Computed properties of NbMo2Ge2Si4 (Fmm2)

This crystal was derived from NbW2Ge2Si4 (Fmm2; itself made from WSi2 by substitution) by replacing W by Mo.

The DFT code relaxed the cell in r2SCAN, with the DFT code's soft PAW datasets, plane waves to 500 eV, Gaussian smearing of 0.1 eV. A copy was also relaxed with the hybrid HSE06, PBEsol and the machine-learned potential PET-OMAD-S.

Computing times, on virtual CPUs of a shared AMD EPYC server
Method | k-points | One run
r2SCAN | 9×9×9 | 2.2 min on 1 CPU
PBEsol | 9×9×9 | 97 s on 1 CPU
HSE06 | 9×9×9 | 1.7 min on 12 CPUs
PET-OMAD-S | n/a | under 1 s on 1 CPU
One run is the wall time to compute the 9-atom cell from scratch, at fixed geometry with those k-points, plus any analysis of its bands, orbitals and charges, which differs between methods.

HSE06 tends to make a metal's bands too wide and its moments too large, so a GGA is often nearer to measurement. The density of states is a broadened average over interpolated bands, and can be 20% or more from the value at the Fermi level itself.

data_NbMo2Ge2Si4
_symmetry_space_group_name_H-M 'Fmm2'
_symmetry_Int_Tables_number 42
_cell_length_a 4.626
_cell_length_b 8.051
_cell_length_c 13.853
_cell_angle_alpha 90
_cell_angle_beta 90
_cell_angle_gamma 90
loop_
_atom_site_label
_atom_site_fract_x
_atom_site_fract_y
_atom_site_fract_z
Si1 0 0.3368 0.0004
Si2 0 0.1634 0.1646
Ge1 0 0.3336 0.3342
Nb1 0 0 0.6655
Mo1 0 0 0.0011
Mo2 0 0 0.3349

Property | r2SCAN | HSE06 | PBEsol | PET-OMAD-S
Formation energy (eV/atom) | −0.318 | −0.391 | −0.461 | −0.460
Volume per atom (Å³) | 14.33 | 14.18 | 14.17 | 14.16
Bulk modulus (GPa) | 190 | n/a | 193 | 177
Density of states at E_F (states/eV per atom) | 0.30 | 0.27 | 0.32 | n/a
Shear modulus (GPa) | 153 | n/a | 151 | 132
Debye temperature from elasticity (K) | 633 | n/a | 627 | 587
Highest phonon at Γ (cm⁻¹) | n/a | n/a | 380 | 359

It has no band gap in r2SCAN, and the states at the Fermi level are mainly Mo d and Nb d. It has none in HSE06 either.

At 0 K, PBEsol finds no imaginary vibration at the zone centre.